Relaxed structures: SnBi2Se2Te2

Biaxial strain was applied to SnBi2Se2Te2 in the (0001) plane. Positive strain is tensile. Indices refer to the conventional cell of the ordered crystal (R3m). The atoms and the rest of the lattice relaxed, so that the only stress is the imposed one.

SnBi2Se2Te2 (R3m), relaxed in rVV10 (our DFT code):
{"group": "R3m", "cell": {"a": 4.383, "c": 41.157}, "sites": [["Bi", "3a", 0, 0, 0.4318], ["Bi", "3a", 0, 0, 0.9957], ["Se", "3a", 0, 0, 0.1343], ["Se", "3a", 0, 0, 0.2914], ["Sn", "3a", 0, 0, 0.5704], ["Te", "3a", 0, 0, 0.7123], ["Te", "3a", 0, 0, 0.8641]]}

SnBi2Se2Te2 (R3m), relaxed in optB86b-vdW (VASP):
{"group": "R3m", "cell": {"a": 4.314, "c": 40.585}, "sites": [["Bi", "3a", 0, 0, 0.4316], ["Bi", "3a", 0, 0, 0.9955], ["Se", "3a", 0, 0, 0.1345], ["Se", "3a", 0, 0, 0.2907], ["Sn", "3a", 0, 0, 0.5712], ["Te", "3a", 0, 0, 0.7121], ["Te", "3a", 0, 0, 0.8644]]}

SnBi2Se2Te2 (R3m), relaxed in r2SCAN+rVV10 (our DFT code):
{"group": "R3m", "cell": {"a": 4.292, "c": 41.177}, "sites": [["Bi", "3a", 0, 0, 0.0044], ["Bi", "3a", 0, 0, 0.5698], ["Se", "3a", 0, 0, 0.708], ["Se", "3a", 0, 0, 0.8679], ["Sn", "3a", 0, 0, 0.4281], ["Te", "3a", 0, 0, 0.1336], ["Te", "3a", 0, 0, 0.2883]]}

SnBi2Se2Te2 (R3m), relaxed in vdW-DF-cx (SIESTA):
{"group": "R3m", "cell": {"a": 4.336, "c": 40.665}, "sites": [["Bi", "3a", 0, 0, 0.4313], ["Bi", "3a", 0, 0, 0.9958], ["Se", "3a", 0, 0, 0.1345], ["Se", "3a", 0, 0, 0.2909], ["Sn", "3a", 0, 0, 0.571], ["Te", "3a", 0, 0, 0.7122], ["Te", "3a", 0, 0, 0.8642]]}

SnBi2Se2Te2 (R3m), -1.6% biaxial strain in the (0001) plane, relaxed in rVV10 (our DFT code):
{"group": "R3m", "cell": {"a": 4.313, "c": 41.942}, "sites": [["Bi", "3a", 0, 0, 0.4315], ["Bi", "3a", 0, 0, 0.9959], ["Se", "3a", 0, 0, 0.1343], ["Se", "3a", 0, 0, 0.2914], ["Sn", "3a", 0, 0, 0.5704], ["Te", "3a", 0, 0, 0.7123], ["Te", "3a", 0, 0, 0.8641]]}

SnBi2Se2Te2 (R3m), -1.6% biaxial strain in the (0001) plane, relaxed in optB86b-vdW (VASP):
{"group": "R3m", "cell": {"a": 4.245, "c": 41.38}, "sites": [["Bi", "3a", 0, 0, 0.4313], ["Bi", "3a", 0, 0, 0.9957], ["Se", "3a", 0, 0, 0.1345], ["Se", "3a", 0, 0, 0.2907], ["Sn", "3a", 0, 0, 0.5712], ["Te", "3a", 0, 0, 0.7121], ["Te", "3a", 0, 0, 0.8645]]}

SnBi2Se2Te2 (R3m), -1.6% biaxial strain in the (0001) plane, relaxed in r2SCAN+rVV10 (our DFT code):
{"group": "R3m", "cell": {"a": 4.223, "c": 42.032}, "sites": [["Bi", "3a", 0, 0, 0.4299], ["Bi", "3a", 0, 0, 0.9959], ["Se", "3a", 0, 0, 0.132], ["Se", "3a", 0, 0, 0.2922], ["Sn", "3a", 0, 0, 0.5718], ["Te", "3a", 0, 0, 0.7118], ["Te", "3a", 0, 0, 0.8664]]}

SnBi2Se2Te2 (R3m), -1.6% biaxial strain in the (0001) plane, relaxed in vdW-DF-cx (SIESTA):
{"group": "R3m", "cell": {"a": 4.267, "c": 41.511}, "sites": [["Bi", "3a", 0, 0, 0.431], ["Bi", "3a", 0, 0, 0.9961], ["Se", "3a", 0, 0, 0.1344], ["Se", "3a", 0, 0, 0.291], ["Sn", "3a", 0, 0, 0.571], ["Te", "3a", 0, 0, 0.7122], ["Te", "3a", 0, 0, 0.8643]]}

SnBi2Se2Te2 (R3m), -0.8% biaxial strain in the (0001) plane, relaxed in rVV10 (our DFT code):
{"group": "R3m", "cell": {"a": 4.348, "c": 41.537}, "sites": [["Bi", "3a", 0, 0, 0.4317], ["Bi", "3a", 0, 0, 0.9957], ["Se", "3a", 0, 0, 0.1344], ["Se", "3a", 0, 0, 0.2913], ["Sn", "3a", 0, 0, 0.5704], ["Te", "3a", 0, 0, 0.7123], ["Te", "3a", 0, 0, 0.8642]]}

SnBi2Se2Te2 (R3m), -0.8% biaxial strain in the (0001) plane, relaxed in optB86b-vdW (VASP):
{"group": "R3m", "cell": {"a": 4.28, "c": 40.983}, "sites": [["Bi", "3a", 0, 0, 0.4314], ["Bi", "3a", 0, 0, 0.9955], ["Se", "3a", 0, 0, 0.1345], ["Se", "3a", 0, 0, 0.2907], ["Sn", "3a", 0, 0, 0.5712], ["Te", "3a", 0, 0, 0.7121], ["Te", "3a", 0, 0, 0.8645]]}

SnBi2Se2Te2 (R3m), -0.8% biaxial strain in the (0001) plane, relaxed in r2SCAN+rVV10 (our DFT code):
{"group": "R3m", "cell": {"a": 4.257, "c": 41.59}, "sites": [["Bi", "3a", 0, 0, 0.4301], ["Bi", "3a", 0, 0, 0.9958], ["Se", "3a", 0, 0, 0.1321], ["Se", "3a", 0, 0, 0.2921], ["Sn", "3a", 0, 0, 0.5719], ["Te", "3a", 0, 0, 0.7118], ["Te", "3a", 0, 0, 0.8664]]}

SnBi2Se2Te2 (R3m), -0.8% biaxial strain in the (0001) plane, relaxed in vdW-DF-cx (SIESTA):
{"group": "R3m", "cell": {"a": 4.302, "c": 41.101}, "sites": [["Bi", "3a", 0, 0, 0.004], ["Bi", "3a", 0, 0, 0.5689], ["Se", "3a", 0, 0, 0.709], ["Se", "3a", 0, 0, 0.8656], ["Sn", "3a", 0, 0, 0.429], ["Te", "3a", 0, 0, 0.1357], ["Te", "3a", 0, 0, 0.2878]]}

SnBi2Se2Te2 (R3m), +0.8% biaxial strain in the (0001) plane, relaxed in rVV10 (our DFT code):
{"group": "R3m", "cell": {"a": 4.418, "c": 40.777}, "sites": [["Bi", "3a", 0, 0, 0.0044], ["Bi", "3a", 0, 0, 0.568], ["Se", "3a", 0, 0, 0.7086], ["Se", "3a", 0, 0, 0.8657], ["Sn", "3a", 0, 0, 0.4297], ["Te", "3a", 0, 0, 0.1359], ["Te", "3a", 0, 0, 0.2877]]}

SnBi2Se2Te2 (R3m), +0.8% biaxial strain in the (0001) plane, relaxed in optB86b-vdW (VASP):
{"group": "R3m", "cell": {"a": 4.349, "c": 40.198}, "sites": [["Bi", "3a", 0, 0, 0.0046], ["Bi", "3a", 0, 0, 0.5683], ["Se", "3a", 0, 0, 0.7092], ["Se", "3a", 0, 0, 0.8655], ["Sn", "3a", 0, 0, 0.4288], ["Te", "3a", 0, 0, 0.1356], ["Te", "3a", 0, 0, 0.2879]]}

SnBi2Se2Te2 (R3m), +0.8% biaxial strain in the (0001) plane, relaxed in r2SCAN+rVV10 (our DFT code):
{"group": "R3m", "cell": {"a": 4.326, "c": 40.762}, "sites": [["Bi", "3a", 0, 0, 0.4304], ["Bi", "3a", 0, 0, 0.9955], ["Se", "3a", 0, 0, 0.1321], ["Se", "3a", 0, 0, 0.292], ["Sn", "3a", 0, 0, 0.5719], ["Te", "3a", 0, 0, 0.7117], ["Te", "3a", 0, 0, 0.8664]]}

SnBi2Se2Te2 (R3m), +0.8% biaxial strain in the (0001) plane, relaxed in vdW-DF-cx (SIESTA):
{"group": "R3m", "cell": {"a": 4.371, "c": 40.274}, "sites": [["Bi", "3a", 0, 0, 0.4315], ["Bi", "3a", 0, 0, 0.9958], ["Se", "3a", 0, 0, 0.1345], ["Se", "3a", 0, 0, 0.291], ["Sn", "3a", 0, 0, 0.5709], ["Te", "3a", 0, 0, 0.7121], ["Te", "3a", 0, 0, 0.8642]]}

SnBi2Se2Te2 (R3m), +1.6% biaxial strain in the (0001) plane, relaxed in rVV10 (our DFT code):
{"group": "R3m", "cell": {"a": 4.453, "c": 40.403}, "sites": [["Bi", "3a", 0, 0, 0.4321], ["Bi", "3a", 0, 0, 0.9955], ["Se", "3a", 0, 0, 0.1343], ["Se", "3a", 0, 0, 0.2915], ["Sn", "3a", 0, 0, 0.5703], ["Te", "3a", 0, 0, 0.7122], ["Te", "3a", 0, 0, 0.8641]]}

SnBi2Se2Te2 (R3m), +1.6% biaxial strain in the (0001) plane, relaxed in optB86b-vdW (VASP):
{"group": "R3m", "cell": {"a": 4.383, "c": 39.819}, "sites": [["Bi", "3a", 0, 0, 0.4318], ["Bi", "3a", 0, 0, 0.9953], ["Se", "3a", 0, 0, 0.1344], ["Se", "3a", 0, 0, 0.2908], ["Sn", "3a", 0, 0, 0.5712], ["Te", "3a", 0, 0, 0.7121], ["Te", "3a", 0, 0, 0.8643]]}

SnBi2Se2Te2 (R3m), +1.6% biaxial strain in the (0001) plane, relaxed in r2SCAN+rVV10 (our DFT code):
{"group": "R3m", "cell": {"a": 4.36, "c": 40.355}, "sites": [["Bi", "3a", 0, 0, 0.4306], ["Bi", "3a", 0, 0, 0.9954], ["Se", "3a", 0, 0, 0.1322], ["Se", "3a", 0, 0, 0.292], ["Sn", "3a", 0, 0, 0.5719], ["Te", "3a", 0, 0, 0.7117], ["Te", "3a", 0, 0, 0.8663]]}

SnBi2Se2Te2 (R3m), +1.6% biaxial strain in the (0001) plane, relaxed in vdW-DF-cx (SIESTA):
{"group": "R3m", "cell": {"a": 4.406, "c": 39.861}, "sites": [["Bi", "3a", 0, 0, 0.4317], ["Bi", "3a", 0, 0, 0.9957], ["Se", "3a", 0, 0, 0.1346], ["Se", "3a", 0, 0, 0.291], ["Sn", "3a", 0, 0, 0.5708], ["Te", "3a", 0, 0, 0.7122], ["Te", "3a", 0, 0, 0.864]]}

SnBi2Se2Te2 (R3m), +1.6% biaxial strain in the (0001) plane, other dimensions held, relaxed in rVV10 (our DFT code):
{"group": "R3m", "cell": {"a": 4.453, "c": 41.162}, "sites": [["Bi", "3a", 0, 0, 0.4315], ["Bi", "3a", 0, 0, 0.9959], ["Se", "3a", 0, 0, 0.1333], ["Se", "3a", 0, 0, 0.2923], ["Sn", "3a", 0, 0, 0.5703], ["Te", "3a", 0, 0, 0.7122], ["Te", "3a", 0, 0, 0.8646]]}

SnBi2Se2Te2 (R3m), +1.6% biaxial strain in the (0001) plane, other dimensions held, relaxed in optB86b-vdW (VASP):
{"group": "R3m", "cell": {"a": 4.383, "c": 40.586}, "sites": [["Bi", "3a", 0, 0, 0.4311], ["Bi", "3a", 0, 0, 0.9956], ["Se", "3a", 0, 0, 0.1332], ["Se", "3a", 0, 0, 0.2917], ["Sn", "3a", 0, 0, 0.5714], ["Te", "3a", 0, 0, 0.7119], ["Te", "3a", 0, 0, 0.8652]]}

SnBi2Se2Te2 (R3m), +1.6% biaxial strain in the (0001) plane, other dimensions held, relaxed in r2SCAN+rVV10 (our DFT code):
{"group": "R3m", "cell": {"a": 4.36, "c": 41.173}, "sites": [["Bi", "3a", 0, 0, 0.4297], ["Bi", "3a", 0, 0, 0.9958], ["Se", "3a", 0, 0, 0.1307], ["Se", "3a", 0, 0, 0.2929], ["Sn", "3a", 0, 0, 0.5722], ["Te", "3a", 0, 0, 0.7115], ["Te", "3a", 0, 0, 0.8673]]}

SnBi2Se2Te2 (R3m), +1.6% biaxial strain in the (0001) plane, other dimensions held, relaxed in vdW-DF-cx (SIESTA):
{"group": "R3m", "cell": {"a": 4.406, "c": 40.661}, "sites": [["Bi", "3a", 0, 0, 0.4309], ["Bi", "3a", 0, 0, 0.996], ["Se", "3a", 0, 0, 0.1333], ["Se", "3a", 0, 0, 0.292], ["Sn", "3a", 0, 0, 0.571], ["Te", "3a", 0, 0, 0.712], ["Te", "3a", 0, 0, 0.8648]]}
